Computed properties of NaO3Br (R3m)

This crystal was modelled from KO3Br (R3m) by replacing K by Na.

Structure relaxed by r2SCAN in the program VASP. Also run on that structure: the hybrid HSE06 (VASP). Relaxed separately: PBEsol (VASP).

Computing times, on virtual CPUs of a shared server
Method | k-points | One run
r2SCAN (VASP) | 6×6×6 | not given
r2SCAN (GPAW) | 6×6×6 | 1.7 min on 2 CPUs
PBEsol (VASP) | 6×6×6 | not given
LAK (VASP) | 6×6×6 | not given
HSE06 (VASP) | 3×3×3 | not given
One run is the wall time to compute the 5-atom cell from scratch, at fixed geometry with those k-points, plus any analysis of its bands, orbitals and charges, which differs between methods.

A machine-learned potential finds that this structure, once disturbed, distorts and gains at least 41 meV per atom. The formation energy's elemental references include the Br2 molecule.

The crystal is trigonal (R3m). Its primitive cell in extended XYZ format, in Å:
5
Lattice="2.8337 1.636 2.8236 -2.8337 1.636 2.8236 0 -3.272 2.8236" pbc="T T T"
O -1.318 0.761 4.785
O 0 -1.521 4.785
O 1.318 0.761 4.785
Na 0 0 0.318
Br 0 0 4.09

Property | Method and value
Band gap (eV) | r2SCAN gives 3.88, HSE06 gives 4.86, PBEsol gives 3.30
Formation energy (eV/atom) | r2SCAN gives −0.615, PBEsol gives −0.657
Volume per atom (Å³) | r2SCAN gives 15.71, PBEsol gives 15.55
Mean static permittivity | PBEsol gives 8.4
Harmonic-mean electron mass (m_e) | r2SCAN gives 0.625, PBEsol gives 0.600
Harmonic-mean hole mass (m_e) | r2SCAN gives 0.97, PBEsol gives 0.92

In r2SCAN the gap is direct; the valence edge is mainly O p and Br p; the conduction edge is mainly Br p and O p. In GPAW, r2SCAN gives a formation energy of −0.499 eV/atom. The machine-learned potential SevenNet-0 disagrees on the volume per atom, giving 17.22 Å³. Local-orbital PBE+D3 in the program CP2K has no result, as it failed a test of convergence.

A sample of this composition has been made, with a cell that fits P213 (quoted by Simon et al., 2023).

At 0 K, PBEsol finds it unstable against strain.